Relaxed structures: SiC

The amount of Cd in SiC was varied, by putting it in place of one Si atom (site 3 of 4) in cells of 64 and 16 atoms. In each cell the atoms and the lattice relaxed.

Cd substituting for Si (site 3 of 4) in SiC (P63mc), 3.12% Cd, spin-polarized, relaxed in r2SCAN (VASP):
{"group": "P3m1", "cell": {"a": 6.176, "c": 20.313}, "sites": [["C", "1a", 0, 0, 0.2178], ["C", "1a", 0, 0, 0.4845], ["C", "1a", 0, 0, 0.8443], ["C", "1b", "1/3", "2/3", 0.092], ["C", "1b", "1/3", "2/3", 0.5946], ["C", "1c", "2/3", "1/3", 0.3426], ["C", "1c", "2/3", "1/3", 0.7216], ["C", "1c", "2/3", "1/3", 0.9683], ["C", "3d", 0.0003, 0.5002, 0.8447], ["C", "3d", 0.1666, 0.3333, 0.9681], ["C", "3d", 0.167, 0.334, 0.7199], ["C", "3d", 0.1874, 0.3747, 0.3378], ["C", "3d", 0.3327, 0.1663, 0.0919], ["C", "3d", 0.3382, 0.1691, 0.5974], ["C", "3d", 0.5005, 0.0009, 0.4698], ["C", "3d", 0.5011, 0.0022, 0.215], ["Cd", "1a", 0, 0, 0.3803], ["Si", "1a", 0, 0, 0.1232], ["Si", "1a", 0, 0, 0.7507], ["Si", "1b", "1/3", "2/3", 0.5009], ["Si", "1b", "1/3", "2/3", 0.9988], ["Si", "1c", "2/3", "1/3", 0.2475], ["Si", "1c", "2/3", "1/3", 0.6291], ["Si", "1c", "2/3", "1/3", 0.8751], ["Si", "3d", 0.0003, 0.5002, 0.7514], ["Si", "3d", 0.1667, 0.3333, 0.8751], ["Si", "3d", 0.1668, 0.3336, 0.6266], ["Si", "3d", 0.1696, 0.3391, 0.2465], ["Si", "3d", 0.3329, 0.1664, 0.9988], ["Si", "3d", 0.3343, 0.1671, 0.5042], ["Si", "3d", 0.5005, 0.001, 0.1223], ["Si", "3d", 0.5017, 0.0033, 0.3761]]}

Cd substituting for Si (site 3 of 4) in SiC (P63mc), 3.12% Cd, spin-polarized, relaxed in PBEsol (GPAW):
{"group": "P3m1", "cell": {"a": 6.189, "c": 20.356}, "sites": [["C", "1a", 0, 0, 0.2178], ["C", "1a", 0, 0, 0.4838], ["C", "1a", 0, 0, 0.8442], ["C", "1b", "1/3", "2/3", 0.0921], ["C", "1b", "1/3", "2/3", 0.5945], ["C", "1c", "2/3", "1/3", 0.3426], ["C", "1c", "2/3", "1/3", 0.7215], ["C", "1c", "2/3", "1/3", 0.9683], ["C", "3d", 0.0003, 0.5002, 0.8446], ["C", "3d", 0.1667, 0.3333, 0.9681], ["C", "3d", 0.167, 0.334, 0.7198], ["C", "3d", 0.1861, 0.3721, 0.3382], ["C", "3d", 0.3326, 0.1663, 0.0919], ["C", "3d", 0.3379, 0.169, 0.5972], ["C", "3d", 0.5005, 0.0009, 0.4698], ["C", "3d", 0.5012, 0.0023, 0.2151], ["Cd", "1a", 0, 0, 0.3803], ["Si", "1a", 0, 0, 0.1233], ["Si", "1a", 0, 0, 0.7507], ["Si", "1b", "1/3", "2/3", 0.5009], ["Si", "1b", "1/3", "2/3", 0.9989], ["Si", "1c", "2/3", "1/3", 0.2477], ["Si", "1c", "2/3", "1/3", 0.629], ["Si", "1c", "2/3", "1/3", 0.8751], ["Si", "3d", 0.0004, 0.5002, 0.7513], ["Si", "3d", 0.1667, 0.3333, 0.8751], ["Si", "3d", 0.1668, 0.3336, 0.6265], ["Si", "3d", 0.1694, 0.3388, 0.2467], ["Si", "3d", 0.3329, 0.1664, 0.9988], ["Si", "3d", 0.3349, 0.1675, 0.504], ["Si", "3d", 0.5005, 0.0011, 0.1224], ["Si", "3d", 0.5018, 0.0035, 0.3763]]}

Cd substituting for Si (site 3 of 4) in SiC (P63mc), 12.5% Cd, relaxed in r2SCAN (VASP):
16
Lattice="3.0846 0 0 -1.5423 2.6713 0 0 0 21.2512" pbc="T T T"
C 0 0 1.754
Si 0 1.781 2.371
C 0 1.781 4.269
Si 1.542 0.89 4.904
C 1.542 0.89 6.768
Cd 0 1.781 8.245
C 0 1.781 10.451
Si 0 0 11.025
C 0 0 12.938
Si 1.542 0.89 13.557
C 1.542 0.89 15.456
Si 0 1.781 16.078
C 0 1.781 17.98
Si 1.542 0.89 18.595
C 1.542 0.89 20.491
Si 0 0 21.109

Cd substituting for Si (site 3 of 4) in SiC (P63mc), 12.5% Cd, relaxed in PBEsol (GPAW):
16
Lattice="3.0895 0 0 -1.5448 2.6756 0 0 0 21.2161" pbc="T T T"
C 0 0 1.769
Si 0 1.784 2.39
C 0 1.784 4.29
Si 1.545 0.892 4.929
C 1.545 0.892 6.8
Cd 0 1.784 8.215
C 0 1.784 10.393
Si 0 0 10.976
C 0 0 12.891
Si 1.545 0.892 13.513
C 1.545 0.892 15.416
Si 0 1.784 16.041
C 0 1.784 17.946
Si 1.545 0.892 18.565
C 1.545 0.892 20.464
Si 0 0 21.085
